Relaxed structures: MnO4

In MnO4, the spins of the Mn atoms were started parallel, alternating in sign from one plane of Mn to the next, or absent. The atoms, the lattice and the sizes of the moments relaxed in each state.

MnO4 (P2/m), spins ferromagnetic, relaxed in rev-vdW-DF2 (VASP):
{"group": "P2/m", "cell": {"a": 4.19, "b": 2.749, "c": 4.581, "beta": 101.36}, "sites": [["Mn", "1a", 0, 0, 0], ["O", "2m", 0.125, 0, 0.6124], ["O", "2n", 0.2847, 0.5, 0.1187]]}

MnO4 (P2/m), spins alternating (001) planes, relaxed in rev-vdW-DF2 (VASP):
{"group": "P2/m", "cell": {"a": 4.44, "b": 2.665, "c": 4.577, "beta": 106.19}, "sites": [["Mn", "1a", 0, 0, 0], ["O", "2m", 0.1209, 0, 0.6223], ["O", "2n", 0.2738, 0.5, 0.1381]]}

MnO4 (P2/m), spins alternating (010) planes, relaxed in rev-vdW-DF2 (VASP):
{"group": "P2/m", "cell": {"a": 4.451, "b": 2.658, "c": 4.609, "beta": 106.63}, "sites": [["Mn", "1a", 0, 0, 0], ["O", "2m", 0.1202, 0, 0.6218], ["O", "2n", 0.2763, 0.5, 0.1403]]}

MnO4 (P2/m), spins alternating (100) planes, relaxed in rev-vdW-DF2 (VASP):
{"group": "P2/m", "cell": {"a": 4.474, "b": 2.664, "c": 4.576, "beta": 106.98}, "sites": [["Mn", "1a", 0, 0, 0], ["O", "2m", 0.1206, 0, 0.6241], ["O", "2n", 0.2731, 0.5, 0.1427]]}

MnO4 (P2/m), no spin, relaxed in rev-vdW-DF2 (VASP):
{"group": "P2/m", "cell": {"a": 4.521, "b": 2.595, "c": 4.577, "beta": 107.91}, "sites": [["Mn", "1a", 0, 0, 0], ["O", "2m", 0.1193, 0, 0.6262], ["O", "2n", 0.2783, 0.5, 0.1521]]}
